Relaxed structures: HfTiS2Se2

The amount of Br in a sheet of strained HfTiS2Se2 was varied, by putting it in place of one S atom in cells of 36, 24 and 12 atoms. In each cell the atoms relaxed at a fixed lattice.

A sheet of HfTiS2Se2, under -1.6% of biaxial strain in its plane, relaxed in PBEsol (our DFT code):
6
Lattice="0 -6.0381 0 3.4745 0 0 0 0 16.1738" pbc="T T F"
Se 1.737 -5.094 6.482
S 0 -1.939 6.645
Hf 1.737 -3.019 8.087
Ti 0 0 8.087
S 0 -4.099 9.529
Se 1.737 -0.944 9.692

A sheet of HfTiS2Se2, under -1.6% of biaxial strain in its plane, relaxed in LDA (GPAW):
6
Lattice="0 -6.0381 0 3.4745 0 0 0 0 16.1738" pbc="T T F"
Se 1.737 -5.095 6.504
S 0 -1.939 6.664
Hf 1.737 -3.019 8.087
Ti 0 0 8.087
S 0 -4.1 9.509
Se 1.737 -0.943 9.669

Br substituting for S in a sheet of HfTiS2Se2, under -1.6% of biaxial strain in its plane, 8.33% Br, relaxed in PBEsol (our DFT code):
36
Lattice="10.4236 6.0381 0 -10.4236 6.0381 0 0 0 16.1738" pbc="T T F"
Br 0 10.094 6.421
Se -8.701 7.006 6.49
Se -5.232 6.97 6.477
Se -1.756 6.977 6.489
Se 1.756 6.977 6.489
Se 5.232 6.97 6.477
Se 8.701 7.006 6.49
S -3.479 4.091 6.622
S 0 4.119 6.644
S 3.479 4.091 6.622
S -6.95 4.086 6.657
S 6.95 4.086 6.657
Ti 0 0.15 8.134
Hf -5.183 3.005 8.085
Hf 5.183 3.005 8.085
Hf -1.753 3.059 8.088
Hf 1.753 3.059 8.088
Ti -6.967 6.017 8.097
Ti -3.509 6.025 8.08
Ti 0 6.027 8.091
Ti 3.509 6.025 8.08
Ti 6.967 6.017 8.097
Hf -1.817 8.991 8.139
Hf 1.817 8.991 8.139
S -6.959 7.987 9.54
S 0 8.01 9.516
S 6.959 7.987 9.54
S 0 1.977 9.554
S -3.505 7.963 9.555
S 3.505 7.963 9.555
Se -8.719 5.085 9.665
Se -5.219 5.091 9.696
Se -1.74 5.106 9.703
Se 1.74 5.106 9.703
Se 5.219 5.091 9.696
Se 8.719 5.085 9.665

Br substituting for S in a sheet of HfTiS2Se2, under -1.6% of biaxial strain in its plane, 12.5% Br, relaxed in PBEsol (our DFT code):
24
Lattice="6.9491 6.0381 0 -6.9491 6.0381 0 0 0 16.1738" pbc="T T F"
Br 0 10.096 6.422
Se -5.23 7.009 6.483
Se -1.761 6.97 6.48
Se 1.761 6.97 6.48
Se 5.23 7.009 6.483
S -3.478 4.086 6.642
S 0 4.116 6.633
S 3.478 4.086 6.642
Ti 0 0.135 8.128
Hf -1.731 3.062 8.093
Hf 1.731 3.062 8.093
Ti -3.521 6.011 8.092
Ti 0 6.033 8.093
Ti 3.521 6.011 8.092
Hf -1.814 8.974 8.132
Hf 1.814 8.974 8.132
S 0 8 9.517
S 0 1.966 9.564
S -3.503 7.972 9.561
S 3.503 7.972 9.561
Se -5.246 5.077 9.669
Se -1.738 5.104 9.714
Se 1.738 5.104 9.714
Se 5.246 5.077 9.669

Br substituting for S in a sheet of HfTiS2Se2, under -1.6% of biaxial strain in its plane, 25% Br, relaxed in PBEsol (our DFT code):
12
Lattice="-6.9491 0 0 3.4745 -6.0381 0 0 0 16.1738" pbc="T T F"
Br 0 -1.973 6.399
Se -1.745 -5.081 6.494
Se 1.745 -5.081 6.494
S -3.475 -1.955 6.661
Ti -3.475 -5.961 8.117
Hf -5.17 -3.054 8.137
Hf -1.78 -3.054 8.137
Ti -3.475 -0.02 8.102
S 0 -4.071 9.534
S -3.475 -4.087 9.596
Se -5.233 -0.947 9.685
Se -1.716 -0.947 9.685

Br substituting for S in a sheet of HfTiS2Se2, under -1.6% of biaxial strain in its plane, 25% Br, relaxed in LDA (GPAW):
12
Lattice="-6.9491 0 0 3.4745 -6.0381 0 0 0 16.1738" pbc="T T F"
Br 0 -1.97 6.425
Se -1.744 -5.081 6.515
Se 1.744 -5.081 6.515
S -3.475 -1.955 6.679
Ti -3.475 -5.958 8.116
Hf -5.167 -3.054 8.138
Hf -1.782 -3.054 8.138
Ti -3.475 -0.02 8.103
S 0 -4.072 9.515
S -3.475 -4.088 9.578
Se -5.234 -0.947 9.661
Se -1.715 -0.947 9.661
